Relaxed structures: Ti2RhPtCu2Al2

One point defect at a time was put into Ti2RhPtCu2Al2: Rh-on-Al antisite; Al-on-Cu antisite (site 2 of 2); Pt vacancy. The perfect cell has 32 atoms. Its lattice was held, and the atoms relaxed.

A neutral Rh-on-Al antisite in Ti2RhPtCu2Al2 (P-4m2), 32-atom cell, relaxed in r2SCAN:
32
Lattice="0 8.5882 0 -8.5882 0 0 4.2941 4.2941 6.0941" pbc="T T T"
Rh -4.297 0.217 0.106
Rh -4.297 4.077 0.106
Cu -1.974 6.441 0.065
Ti -4.296 6.441 1.237
Ti -0.003 2.147 1.476
Al -6.453 4.317 1.499
Al -2.145 4.286 1.505
Ti 0.025 6.441 1.532
Al -6.453 8.565 1.499
Al -2.145 8.596 1.505
Ti -4.25 2.147 1.58
Pt -6.366 2.147 2.946
Pt -2.134 2.147 3.047
Cu -0.028 4.248 2.984
Pt -6.418 6.441 3.048
Pt -2.177 6.441 3.016
Cu -0.028 8.634 2.984
Cu -4.327 4.414 3.072
Cu -4.327 8.468 3.072
Al -0.005 6.441 4.519
Ti 2.031 4.195 4.605
Ti -2.09 4.27 4.602
Al -4.289 6.441 4.588
Ti -2.09 8.612 4.602
Ti 2.031 8.687 4.605
Al -4.302 10.735 4.551
Rh 0.079 10.735 4.731
Cu 2.163 6.441 5.997
Cu -2.278 10.735 6.045
Rh -4.297 4.292 6.076
Cu -2.149 6.441 6.081
Rh -4.297 8.59 6.076

A neutral Rh-on-Al antisite in Ti2RhPtCu2Al2 (P-4m2), 32-atom cell, relaxed in PBEsol:
32
Lattice="0 8.5519 0 -8.5519 0 0 4.276 4.276 6.0701" pbc="T T T"
Cu -6.394 2.138 0.009
Rh -4.283 0.21 0.102
Rh -4.283 4.065 0.102
Cu -1.963 6.414 0.083
Ti -4.282 6.414 1.241
Ti -0.006 2.138 1.458
Al -6.428 4.307 1.491
Al -2.14 4.26 1.498
Ti 0.036 6.414 1.532
Al -6.428 8.521 1.491
Al -2.14 8.568 1.498
Ti -4.218 2.138 1.58
Pt -6.344 2.138 2.92
Cu -0.035 4.214 2.974
Pt -6.381 6.414 3.048
Pt -2.174 6.414 2.994
Cu -0.035 8.614 2.974
Cu -4.318 4.401 3.063
Cu -4.318 8.427 3.063
Pt -2.105 10.69 3.051
Al -0.009 6.414 4.495
Al -4.29 10.69 4.526
Ti 2.015 4.166 4.587
Ti -2.087 4.264 4.584
Al -4.259 6.414 4.583
Ti -2.087 8.564 4.584
Ti 2.015 8.661 4.587
Rh 0.097 10.69 4.714
Cu 2.146 6.414 5.955
Cu -2.26 10.69 5.996
Rh -4.281 4.268 6.051
Rh -4.281 8.559 6.051

A neutral Al-on-Cu antisite (site 2 of 2) in Ti2RhPtCu2Al2 (P-4m2), 32-atom cell, relaxed in r2SCAN:
{"group": "I-4m2", "cell": {"a": 8.588, "c": 12.188}, "sites": [["Al", "2d", 0, 0.5, 0.75], ["Al", "8i", 0, 0.2436, 0.88], ["Al", "8i", 0, 0.2512, 0.3757], ["Cu", "2c", 0, 0.5, 0.25], ["Cu", "4e", 0, 0, 0.2484], ["Cu", "8g", 0.2483, 0.2483, 0], ["Pt", "8h", 0.2456, 0.2544, 0.75], ["Rh", "2a", 0, 0, 0], ["Rh", "2b", 0, 0, 0.5], ["Rh", "4f", 0, 0.5, 0.5037], ["Ti", "8i", 0, 0.2452, 0.6203], ["Ti", "8i", 0, 0.2514, 0.1239]]}

A neutral Al-on-Cu antisite (site 2 of 2) in Ti2RhPtCu2Al2 (P-4m2), 32-atom cell, relaxed in PBEsol:
{"group": "I-4m2", "cell": {"a": 8.552, "c": 12.14}, "sites": [["Al", "2d", 0, 0.5, 0.75], ["Al", "8i", 0, 0.2432, 0.8803], ["Al", "8i", 0, 0.2513, 0.3758], ["Cu", "2c", 0, 0.5, 0.25], ["Cu", "4e", 0, 0, 0.2485], ["Cu", "8g", 0.2485, 0.2485, 0], ["Pt", "8h", 0.2457, 0.2543, 0.75], ["Rh", "2a", 0, 0, 0], ["Rh", "2b", 0, 0, 0.5], ["Rh", "4f", 0, 0.5, 0.5038], ["Ti", "8i", 0, 0.2454, 0.6204], ["Ti", "8i", 0, 0.2516, 0.124]]}

A neutral Pt vacancy in Ti2RhPtCu2Al2 (P-4m2), 32-atom cell, relaxed in r2SCAN:
{"group": "I-4m2", "cell": {"a": 8.588, "c": 12.188}, "sites": [["Al", "8i", 0, 0.2493, 0.6225], ["Al", "8i", 0, 0.2542, 0.1264], ["Cu", "2a", 0, 0, 0], ["Cu", "2b", 0, 0, 0.5], ["Cu", "4f", 0, 0.5, 0.0015], ["Cu", "8h", 0.2499, 0.2501, 0.75], ["Pt", "2d", 0, 0.5, 0.75], ["Pt", "4e", 0, 0, 0.2529], ["Rh", "8g", 0.2483, 0.2483, 0.5], ["Ti", "8i", 0, 0.249, 0.878], ["Ti", "8i", 0, 0.2591, 0.3722]]}

A neutral Pt vacancy in Ti2RhPtCu2Al2 (P-4m2), 32-atom cell, relaxed in PBEsol:
{"group": "I-4m2", "cell": {"a": 8.552, "c": 12.14}, "sites": [["Al", "8i", 0, 0.2491, 0.6223], ["Al", "8i", 0, 0.2555, 0.1269], ["Cu", "2a", 0, 0, 0], ["Cu", "2b", 0, 0, 0.5], ["Cu", "4f", 0, 0.5, 0.0001], ["Cu", "8h", 0.2484, 0.2516, 0.75], ["Pt", "2d", 0, 0.5, 0.75], ["Pt", "4e", 0, 0, 0.2527], ["Rh", "8g", 0.2486, 0.2486, 0.5], ["Ti", "8i", 0, 0.2485, 0.8783], ["Ti", "8i", 0, 0.2593, 0.372]]}
